Relaxed structures: ScNbN2Br2

Sheets with different numbers of (001) layers were taken from layered ScNbN2Br2, stacked as in the bulk. Indices refer to the conventional cell of the ordered crystal (Pmm2). Each sheet stands free in vacuum, and its atoms and in-plane lattice relaxed.

A sheet of ScNbN2Br2 (Pmm2), 1 layer, relaxed in PBE+D3(BJ) (VASP):
6
Lattice="3.4995 0 0 0 4.0026 0 0 0 18.7487" pbc="T T F"
Br 0 0 6.482
Nb 1.75 0 8.548
N 1.75 2.001 8.913
N 0 0 9.56
Sc 0 2.001 10.263
Br 1.75 2.001 12.257

A sheet of ScNbN2Br2 (Pmm2), 2 layers, relaxed in PBE+D3(BJ) (VASP):
12
Lattice="3.4989 0 0 0 4.0044 0 0 0 27.2386" pbc="T T F"
Br 0 0 6.446
Nb 1.749 0 8.512
N 1.749 2.002 8.874
N 0 0 9.525
Sc 0 2.002 10.222
Br 1.749 2.002 12.213
Br 0 0 15.018
Nb 1.749 0 17.077
N 1.749 2.002 17.438
N 0 0 18.09
Sc 0 2.002 18.79
Br 1.749 2.002 20.784
